Relaxed structures: SnO

In a sheet of SnO, every Sn atom was replaced by Ge or Pb. Each began in the structure of SnO, and the atoms and the in-plane lattice relaxed within its symmetry.

A sheet of SnO, relaxed in r2SCAN (VASP) (doubtful: two programs disagree under PBEsol):
4
Lattice="3.327 0 0 0 4.2116 0 0 0 15.6903" pbc="T T F"
Sn 0 2.136 6.542
O 1.663 1.023 7.283
O 0 3.128 8.408
Sn 1.663 0.03 9.149

A sheet of GeO, relaxed in LDA (CP2K):
4
Lattice="2.9241 0 0 0 4.1559 0 0 0 15.4627" pbc="T T F"
Ge 0 2.088 6.58
O 1.462 1.029 7.236
O 0 3.107 8.227
Ge 1.462 0.01 8.883

A sheet of PbO, relaxed in r2SCAN (VASP) (doubtful: two programs disagree under PBEsol):
4
Lattice="3.5172 0 0 0 3.6121 0 0 0 15.769" pbc="T T F"
Pb 0 2.082 6.503
O 1.759 0.627 7.075
O 0 2.433 8.694
Pb 1.759 0.276 9.266

A sheet of PbO, relaxed in PBEsol (GPAW) (doubtful: two programs disagree under PBEsol):
4
Lattice="3.4866 0 0 0 3.5481 0 0 0 15.769" pbc="T T F"
Pb 0 2.076 6.505
O 1.743 0.585 7.066
O 0 2.359 8.703
Pb 1.743 0.302 9.264

A sheet of PbO, relaxed in LDA (CP2K):
4
Lattice="3.4342 0 0 0 3.5033 0 0 0 15.769" pbc="T T F"
Pb 0 2.341 6.522
O 1.717 0.286 7.083
O 0 2.038 8.686
Pb 1.717 0.59 9.247

A sheet of PbO, held on the lattice of SnO, relaxed in r2SCAN (VASP) (doubtful: two programs disagree under PBEsol):
4
Lattice="3.327 0 0 0 4.2109 0 0 0 15.6903" pbc="T T F"
Pb 0 2.275 6.494
O 1.664 0.883 7.094
O 0 2.989 8.597
Pb 1.664 0.17 9.196

A sheet of PbO, held on the lattice of SnO, relaxed in PBEsol (GPAW) (doubtful: it relaxed to a cell whose proportions differ from the given one's by over 8%):
4
Lattice="3.3299 0 0 0 3.8457 0 0 0 15.6903" pbc="T T F"
Pb 0 2.171 6.477
O 1.665 0.713 7.043
O 0 2.636 8.647
Pb 1.665 0.249 9.214

A sheet of PbO, held on the lattice of SnO, relaxed in LDA (CP2K) (doubtful: it relaxed to a cell whose proportions differ from the given one's by over 8%):
4
Lattice="3.3238 0 0 0 3.7089 0 0 0 15.6903" pbc="T T F"
Pb 0 2.103 6.491
O 1.662 0.679 7.056
O 0 2.533 8.634
Pb 1.662 0.248 9.2
